Relaxed structures: MoPd2Ge3

One point defect at a time was put into MoPd2Ge3: Mo-on-Ge antisite (next to 2 Ge, 1 Mo and 5 Pd); Pd-on-Ge antisite (next to 2 Ge, 1 Mo and 5 Pd); Mo-on-Pd antisite (5-fold site). The perfect cell has 24 atoms. Its lattice was held, and the atoms relaxed.

MoPd2Ge3 (Pmc21), relaxed in PBEsol:
{"group": "Pmc2_1", "cell": {"a": 3.558, "b": 9.317, "c": 5.612}, "sites": [["Ge", "2a", 0, 0.3788, 0.8335], ["Ge", "2b", 0.5, 0.0604, 0.682], ["Ge", "2b", 0.5, 0.2783, 0.188], ["Mo", "2a", 0, 0.1053, 0.0001], ["Pd", "2a", 0, 0.2099, 0.4958], ["Pd", "2b", 0.5, 0.4601, 0.5152]]}

A neutral Mo-on-Ge antisite (next to 2 Ge, 1 Mo and 5 Pd) in MoPd2Ge3 (Pmc21), 24-atom cell, relaxed in r2SCAN:
24
Lattice="-3.5572 0 -5.6579 3.5572 0 -5.6579 0 -9.4156 0" pbc="T T T"
Pd 0 -1.998 -11.279
Mo 0 -8.324 -11.234
Mo 0 -5.893 -10.691
Pd 0 -7.357 -8.493
Mo 0 -0.984 -8.453
Ge 0 -3.527 -7.651
Ge -1.698 -6.765 -6.704
Ge 1.698 -6.765 -6.704
Ge -1.79 -0.561 -6.666
Ge 1.79 -0.561 -6.666
Pd -1.593 -4.34 -5.752
Pd 1.593 -4.34 -5.752
Mo 0 -8.465 -5.644
Pd 0 -1.963 -5.636
Ge 0 -5.933 -4.643
Ge -1.788 -2.643 -3.886
Ge 1.788 -2.643 -3.886
Ge -1.777 -8.858 -3.822
Ge 1.777 -8.858 -3.822
Pd -1.765 -5.078 -2.935
Pd 1.765 -5.078 -2.935
Mo 0 -1.016 -2.825
Pd 0 -7.465 -2.74
Ge 0 -3.567 -1.828

A neutral Mo-on-Ge antisite (next to 2 Ge, 1 Mo and 5 Pd) in MoPd2Ge3 (Pmc21), 24-atom cell, relaxed in PBEsol:
24
Lattice="-3.5584 0 -5.6119 3.5584 0 -5.6119 0 -9.3174 0" pbc="T T T"
Pd 0 -1.986 -11.178
Mo 0 -8.237 -11.145
Mo 0 -5.8 -10.6
Pd 0 -7.279 -8.422
Mo 0 -0.967 -8.382
Ge 0 -3.499 -7.593
Ge -1.7 -6.702 -6.647
Ge 1.7 -6.702 -6.647
Ge -1.796 -0.565 -6.607
Ge 1.796 -0.565 -6.607
Pd -1.589 -4.281 -5.717
Pd 1.589 -4.281 -5.717
Mo 0 -8.382 -5.6
Pd 0 -1.938 -5.58
Ge 0 -5.869 -4.607
Ge -1.785 -2.608 -3.853
Ge 1.785 -2.608 -3.853
Ge -1.777 -8.753 -3.789
Ge 1.777 -8.753 -3.789
Pd -1.77 -5.045 -2.927
Pd 1.77 -5.045 -2.927
Mo 0 -1.001 -2.799
Pd 0 -7.387 -2.704
Ge 0 -3.558 -1.811

A neutral Pd-on-Ge antisite (next to 2 Ge, 1 Mo and 5 Pd) in MoPd2Ge3 (Pmc21), 24-atom cell, relaxed in r2SCAN:
24
Lattice="-3.5572 0 -5.6579 3.5572 0 -5.6579 0 -9.4156 0" pbc="T T T"
Mo 0 -8.489 -11.308
Pd 0 -1.981 -11.301
Pd 0 -5.879 -10.502
Mo 0 -1.027 -8.508
Pd 0 -7.482 -8.347
Ge 0 -3.578 -7.646
Ge -1.77 -0.542 -6.706
Ge 1.77 -0.542 -6.706
Ge -1.829 -6.734 -6.609
Ge 1.829 -6.734 -6.609
Pd -1.625 -4.267 -5.825
Pd 1.625 -4.267 -5.825
Pd 0 -1.928 -5.66
Mo 0 -8.415 -5.642
Ge 0 -5.874 -4.685
Ge -1.77 -2.668 -3.911
Ge 1.77 -2.668 -3.911
Ge -1.789 -8.85 -3.849
Ge 1.789 -8.85 -3.849
Pd -1.694 -5.081 -2.9
Pd 1.694 -5.081 -2.9
Pd 0 -7.472 -2.777
Mo 0 -1.017 -2.84
Ge 0 -3.564 -1.83

A neutral Pd-on-Ge antisite (next to 2 Ge, 1 Mo and 5 Pd) in MoPd2Ge3 (Pmc21), 24-atom cell, relaxed in PBEsol:
24
Lattice="-3.5584 0 -5.6119 3.5584 0 -5.6119 0 -9.3174 0" pbc="T T T"
Mo 0 -8.403 -11.216
Pd 0 -1.966 -11.201
Pd 0 -5.804 -10.426
Mo 0 -1.008 -8.438
Pd 0 -7.39 -8.275
Ge 0 -3.55 -7.589
Ge -1.829 -6.666 -6.554
Ge 1.829 -6.666 -6.554
Ge -1.772 -0.55 -6.648
Ge 1.772 -0.55 -6.648
Pd -1.627 -4.211 -5.784
Pd 1.627 -4.211 -5.784
Mo 0 -8.333 -5.598
Pd 0 -1.908 -5.604
Ge 0 -5.804 -4.649
Ge -1.768 -2.634 -3.876
Ge 1.768 -2.634 -3.876
Ge -1.791 -8.74 -3.815
Ge 1.791 -8.74 -3.815
Pd -1.706 -5.048 -2.89
Pd 1.706 -5.048 -2.89
Mo 0 -0.998 -2.815
Pd 0 -7.394 -2.744
Ge 0 -3.555 -1.815

A neutral Mo-on-Pd antisite (5-fold site) in MoPd2Ge3 (Pmc21), 24-atom cell, relaxed in r2SCAN:
24
Lattice="-3.5572 0 -5.6579 3.5572 0 -5.6579 0 -9.4156 0" pbc="T T T"
Ge 0 -5.919 -10.266
Mo 0 -1.016 -8.548
Mo 0 -7.514 -8.288
Ge 0 -3.567 -7.531
Ge -1.862 -6.738 -6.667
Ge 1.862 -6.738 -6.667
Ge -1.778 -0.555 -6.744
Ge 1.778 -0.555 -6.744
Mo 0 -8.394 -5.73
Pd -1.828 -4.351 -5.723
Pd 1.828 -4.351 -5.723
Pd 0 -1.956 -5.672
Ge 0 -5.81 -4.693
Ge -1.782 -8.84 -3.885
Ge 1.782 -8.84 -3.885
Ge -1.767 -2.638 -3.908
Ge 1.767 -2.638 -3.908
Pd -1.763 -5.076 -2.885
Pd 1.763 -5.076 -2.885
Mo 0 -0.996 -2.873
Pd 0 -7.448 -2.819
Ge 0 -3.54 -1.936
Mo 0 -8.453 -0.02
Pd 0 -1.978 -0.013

A neutral Mo-on-Pd antisite (5-fold site) in MoPd2Ge3 (Pmc21), 24-atom cell, relaxed in PBEsol:
24
Lattice="-3.5584 0 -5.6119 3.5584 0 -5.6119 0 -9.3174 0" pbc="T T T"
Ge 0 -5.84 -10.193
Mo 0 -1 -8.476
Mo 0 -7.414 -8.222
Ge 0 -3.544 -7.474
Ge -1.779 -0.561 -6.685
Ge 1.779 -0.561 -6.685
Ge -1.863 -6.681 -6.61
Ge 1.863 -6.681 -6.61
Mo 0 -8.32 -5.677
Pd -1.829 -4.289 -5.693
Pd 1.829 -4.289 -5.693
Pd 0 -1.94 -5.616
Ge 0 -5.737 -4.661
Ge -1.769 -2.604 -3.875
Ge 1.769 -2.604 -3.875
Ge -1.782 -8.735 -3.847
Ge 1.782 -8.735 -3.847
Pd -1.764 -5.038 -2.874
Pd 1.764 -5.038 -2.874
Pd 0 -7.371 -2.786
Mo 0 -0.98 -2.848
Ge 0 -3.516 -1.924
Mo 0 -8.371 -0.009
Pd 0 -1.959 -0.004
